Relaxed structures: AgCoAl

One point defect at a time was put into AgCoAl: Al vacancy; Co vacancy; Ag vacancy. The perfect cell has 27 atoms. Its lattice was held, and the atoms relaxed.

A neutral Al vacancy in AgCoAl (I4mm), 27-atom cell, spin-polarized, relaxed in PBEsol:
{"group": "I4mm", "cell": {"a": 8.652, "c": 9.664}, "sites": [["Ag", "2a", 0, 0, 0.6407], ["Ag", "8c", 0.1673, 0.1673, 0.1714], ["Ag", "8d", 0, 0.3233, 0.6682], ["Al", "8c", 0.1757, 0.1757, 0.462], ["Al", "8d", 0, 0.3328, 0.9926], ["Co", "2a", 0, 0, 0.3541], ["Co", "8c", 0.1369, 0.1369, 0.8602], ["Co", "8d", 0, 0.3458, 0.3521]]}

A neutral Co vacancy in AgCoAl (I4mm), 27-atom cell, relaxed in PBEsol:
{"group": "I4mm", "cell": {"a": 8.652, "c": 9.664}, "sites": [["Ag", "2a", 0, 0, 0.3313], ["Ag", "8c", 0.1657, 0.1657, 0.8425], ["Ag", "8d", 0, 0.3291, 0.3315], ["Al", "2a", 0, 0, 0.6501], ["Al", "8c", 0.1629, 0.1629, 0.1334], ["Al", "8d", 0, 0.329, 0.6524], ["Co", "8c", 0.1648, 0.1648, 0.52], ["Co", "8d", 0, 0.3436, 0.0201]]}

A neutral Ag vacancy in AgCoAl (I4mm), 27-atom cell, relaxed in PBEsol:
{"group": "I4mm", "cell": {"a": 8.652, "c": 9.664}, "sites": [["Ag", "8c", 0.1661, 0.1661, 0.8335], ["Ag", "8d", 0, 0.3314, 0.3365], ["Al", "2a", 0, 0, 0.6357], ["Al", "8c", 0.1638, 0.1638, 0.1514], ["Al", "8d", 0, 0.3331, 0.6441], ["Co", "2a", 0, 0, 0.017], ["Co", "8c", 0.1696, 0.1696, 0.5171], ["Co", "8d", 0, 0.3302, 0.0207]]}
